Relaxed structures from a DFT study of Pd on Hf's site in HfO2 (Pca21)

They can include metastable forms and reference structures, such as a clean host or a free molecule. Learned potentials proposed many of the starting structures, and made any amorphous part.

A periodic cell (Hf31O64Pd, charge -3, net moment 1 μB), relaxed in DD-RSH-CAM:
96
Lattice="10.4923 0 0 5.2462 -10.0601 0 5.2462 0 -10.1175" pbc="T T T"
Hf 15.91 -3.87 -10.093
Hf 10.624 -3.846 -10.111
Pd 10.787 -8.625 -9.912
O 14.516 -9.893 -8.881
O 9.25 -4.835 -8.851
O 11.844 -0.212 -8.886
O 19.642 -9.928 -8.832
O 11.859 -5.284 -8.82
O 17.124 -5.229 -8.834
O 14.509 -4.868 -8.84
O 6.692 -0.225 -8.788
O 16.426 -7.908 -8.297
O 8.568 -7.18 -8.261
O 13.75 -7.234 -8.306
O 5.945 -2.864 -8.295
O 11.201 -2.891 -8.305
O 8.588 -2.196 -8.301
O 13.833 -2.231 -8.308
Hf 18.207 -8.924 -7.638
Hf 15.556 -6.217 -7.585
Hf 7.687 -3.862 -7.59
Hf 12.939 -3.884 -7.575
Hf 10.311 -1.19 -7.618
Hf 5.072 -1.117 -7.64
Hf 12.924 -8.932 -7.533
Hf 10.287 -6.234 -7.491
O 11.098 -8.052 -7.441
O 14.36 -9.906 -6.355
O 11.731 -0.2 -6.38
O 9.103 -9.865 -6.334
O 6.432 -5.222 -6.317
O 11.712 -5.236 -6.278
O 9.069 -4.856 -6.32
O 14.324 -4.854 -6.319
O 6.508 -0.285 -6.282
O 7.193 -7.898 -5.801
O 15.056 -7.196 -5.797
O 7.187 -2.898 -5.759
O 12.416 -2.867 -5.777
O 4.545 -2.173 -5.796
O 9.801 -2.188 -5.797
O 9.786 -7.083 -5.577
O 12.597 -8.015 -5.498
Hf 15.934 -8.9 -5.096
Hf 10.717 -8.832 -5.148
Hf 13.312 -1.163 -5.073
Hf 8.01 -6.215 -5.005
Hf 13.316 -6.207 -5.001
Hf 5.418 -3.841 -5.047
Hf 10.666 -3.85 -5.021
Hf 8.052 -1.189 -5.046
O 11.896 -0.159 -3.881
O 9.298 -9.866 -3.837
O 14.546 -9.868 -3.844
O 6.677 -5.169 -3.774
O 11.92 -5.2 -3.772
O 14.549 -4.855 -3.789
O 9.289 -4.831 -3.776
O 6.659 -0.193 -3.79
O 5.96 -7.861 -3.336
O 5.95 -2.828 -3.258
O 3.333 -2.167 -3.274
O 8.591 -2.2 -3.288
O 11.17 -7.898 -3.217
O 8.562 -7.18 -3.216
O 13.827 -7.174 -3.199
O 11.196 -2.846 -3.241
Hf 7.666 -8.905 -2.529
Hf 12.941 -8.892 -2.544
Hf 5.083 -6.237 -2.472
Hf 10.31 -6.22 -2.523
Hf 7.698 -3.83 -2.51
Hf 12.937 -3.828 -2.501
Hf 5.076 -1.129 -2.547
Hf 10.33 -1.124 -2.477
O 14.169 -10.055 -1.413
O 1.417 -0.396 -1.417
O 9.121 -9.82 -1.281
O 11.7 -5.22 -1.263
O 3.826 -4.764 -1.269
O 9.064 -4.843 -1.256
O 6.409 -0.165 -1.275
O 6.443 -5.161 -1.248
O 7.241 -7.782 -0.885
O 4.48 -7.059 -0.753
O 12.416 -7.911 -0.699
O 9.822 -7.151 -0.675
O 1.928 -2.913 -0.663
O 7.139 -2.845 -0.719
O 9.793 -2.205 -0.714
O 4.525 -2.148 -0.731
Hf 10.647 -8.883 -0.015
Hf 8.009 -6.213 -0.007
Hf 13.313 -6.21 -0.004
Hf 8.045 -1.153 -0.002
Hf 2.762 -1.134 -0.025

A periodic cell (Hf31O64Pd, charge -4), relaxed in DD-RSH-CAM:
96
Lattice="10.4923 0 0 5.2462 -10.0601 0 5.2462 0 -10.1175" pbc="T T T"
Hf 15.896 -3.881 -10.082
Hf 10.608 -3.805 -10.087
Hf 13.303 -1.141 -10.097
Hf 13.213 -6.249 -10.047
Pd 11.299 -8.049 -9.634
O 14.486 -9.894 -8.884
O 11.827 -0.212 -8.889
O 19.631 -9.958 -8.8
O 11.899 -5.174 -8.801
O 17.134 -5.239 -8.834
O 9.273 -4.865 -8.85
O 14.521 -4.88 -8.837
O 6.704 -0.402 -8.703
O 16.428 -7.921 -8.301
O 8.554 -7.183 -8.27
O 5.928 -2.918 -8.27
O 11.216 -2.856 -8.282
O 13.848 -2.252 -8.315
O 8.62 -2.249 -8.331
O 13.803 -7.196 -8.22
Hf 12.883 -8.931 -7.572
Hf 18.224 -8.935 -7.646
O 11.039 -8.096 -7.596
Hf 15.575 -6.225 -7.58
Hf 7.686 -3.87 -7.587
Hf 12.958 -3.871 -7.555
Hf 10.293 -1.188 -7.618
Hf 5.078 -1.128 -7.629
Hf 10.307 -6.232 -7.527
O 14.344 -9.918 -6.362
O 11.739 -0.226 -6.388
O 9.102 -9.874 -6.308
O 6.45 -5.233 -6.298
O 11.712 -5.241 -6.28
O 9.077 -4.858 -6.319
O 14.343 -4.851 -6.303
O 6.48 -0.256 -6.239
O 7.198 -7.911 -5.829
O 15.059 -7.209 -5.8
O 7.184 -2.886 -5.773
O 12.418 -2.881 -5.752
O 4.541 -2.198 -5.781
O 9.8 -2.193 -5.791
O 9.803 -7.119 -5.652
O 12.528 -7.971 -5.588
Hf 10.701 -8.854 -5.09
Hf 15.925 -8.92 -5.133
Hf 13.317 -1.186 -5.068
Hf 8.033 -6.233 -5.029
Hf 13.329 -6.22 -5.01
Hf 5.428 -3.863 -5.028
Hf 10.667 -3.862 -5.015
Hf 8.051 -1.186 -5.035
O 11.899 -0.187 -3.887
O 9.31 -9.901 -3.823
O 14.562 -9.89 -3.845
O 6.727 -5.174 -3.766
O 11.937 -5.207 -3.768
O 9.313 -4.862 -3.772
O 14.584 -4.882 -3.766
O 6.685 -0.177 -3.761
O 5.955 -7.878 -3.44
O 8.621 -7.247 -3.313
O 13.839 -7.21 -3.262
O 5.953 -2.817 -3.266
O 3.328 -2.183 -3.257
O 8.591 -2.217 -3.289
O 11.183 -7.892 -3.215
O 11.193 -2.856 -3.232
Hf 7.649 -8.913 -2.578
Hf 12.957 -8.873 -2.505
Hf 10.287 -6.231 -2.5
Hf 12.943 -3.851 -2.491
Hf 7.691 -3.833 -2.477
Hf 5.077 -1.144 -2.524
Hf 10.328 -1.132 -2.466
Hf 5.133 -6.309 -2.435
O 1.363 -0.312 -1.386
O 8.919 -0.006 -1.407
O 9.074 -9.798 -1.281
O 11.675 -5.228 -1.254
O 9.033 -4.863 -1.251
O 6.387 -0.155 -1.265
O 7.109 -7.529 -1.224
O 6.368 -5.081 -1.234
O 3.798 -4.769 -1.234
O 4.364 -7.174 -0.859
O 12.352 -7.897 -0.706
O 9.745 -7.188 -0.665
O 1.902 -2.894 -0.675
O 7.122 -2.805 -0.72
O 9.784 -2.22 -0.715
O 4.505 -2.127 -0.734
Hf 10.625 -8.896 -0.006
Hf 13.325 -6.232 -0.005
Hf 2.714 -1.119 -0.024

A periodic cell (Hf31O64Pd, charge -2), relaxed in DD-RSH-CAM:
96
Lattice="10.4923 0 0 5.2462 -10.0601 0 5.2462 0 -10.1175" pbc="T T T"
Hf 18.552 -6.23 -10.1
Hf 10.634 -3.857 -10.113
Hf 15.914 -3.868 -10.113
Pd 10.766 -8.694 -9.941
O 14.524 -9.893 -8.892
O 19.732 -9.814 -8.937
O 11.883 -0.188 -8.897
O 6.637 -0.072 -8.91
O 11.866 -5.269 -8.819
O 17.129 -5.219 -8.839
O 9.252 -4.814 -8.848
O 14.504 -4.849 -8.846
O 16.433 -7.888 -8.316
O 8.577 -7.163 -8.258
O 13.767 -7.21 -8.303
O 11.204 -2.871 -8.33
O 5.957 -2.825 -8.328
O 8.561 -2.154 -8.305
O 13.827 -2.156 -8.315
Hf 5.077 -1.096 -7.675
Hf 18.203 -8.891 -7.645
Hf 15.561 -6.202 -7.58
Hf 12.944 -3.853 -7.578
Hf 7.689 -3.847 -7.591
Hf 10.32 -1.177 -7.621
Hf 12.946 -8.895 -7.534
O 11.134 -7.991 -7.464
Hf 10.289 -6.198 -7.474
O 9.11 -9.856 -6.384
O 14.369 -9.89 -6.366
O 11.734 -0.185 -6.391
O 6.431 -5.204 -6.319
O 11.716 -5.211 -6.279
O 9.061 -4.846 -6.312
O 14.321 -4.84 -6.319
O 6.522 -0.274 -6.347
O 7.19 -7.887 -5.809
O 15.059 -7.186 -5.794
O 7.177 -2.889 -5.767
O 12.409 -2.848 -5.795
O 4.551 -2.158 -5.826
O 9.801 -2.183 -5.817
O 9.781 -7.085 -5.565
O 12.6 -8.012 -5.494
Hf 10.719 -8.83 -5.16
Hf 15.931 -8.9 -5.103
Hf 8.056 -1.186 -5.07
Hf 13.317 -1.156 -5.096
Hf 8.003 -6.208 -5.001
Hf 13.321 -6.201 -4.996
Hf 5.41 -3.828 -5.05
Hf 10.666 -3.841 -5.016
O 9.286 -9.861 -3.858
O 14.541 -9.874 -3.862
O 11.902 -0.157 -3.893
O 6.659 -5.187 -3.767
O 11.923 -5.204 -3.772
O 14.554 -4.864 -3.78
O 9.286 -4.843 -3.777
O 6.647 -0.203 -3.824
O 5.955 -7.885 -3.307
O 5.955 -2.836 -3.26
O 3.339 -2.183 -3.303
O 8.599 -2.215 -3.315
O 11.159 -7.906 -3.226
O 8.521 -7.177 -3.168
O 13.834 -7.178 -3.182
O 11.209 -2.859 -3.243
Hf 12.931 -8.901 -2.569
Hf 5.071 -1.136 -2.572
Hf 7.655 -8.93 -2.526
Hf 5.089 -6.255 -2.468
Hf 10.303 -6.227 -2.525
Hf 7.703 -3.837 -2.52
Hf 12.949 -3.843 -2.502
Hf 10.324 -1.141 -2.502
O 14.168 -10.059 -1.443
O 1.418 -0.425 -1.439
O 9.118 -9.835 -1.293
O 11.693 -5.236 -1.263
O 3.834 -4.86 -1.261
O 9.063 -4.849 -1.254
O 6.404 -0.176 -1.291
O 6.453 -5.198 -1.24
O 4.513 -2.179 -0.76
O 7.127 -7.885 -0.739
O 12.409 -7.908 -0.715
O 4.532 -7.183 -0.68
O 9.77 -7.182 -0.691
O 1.946 -2.933 -0.672
O 7.143 -2.851 -0.732
O 9.794 -2.203 -0.729
Hf 10.65 -8.888 -0.025
Hf 8.01 -6.212 -0.002
Hf 8.041 -1.153 -0.037
Hf 2.776 -1.147 -0.047
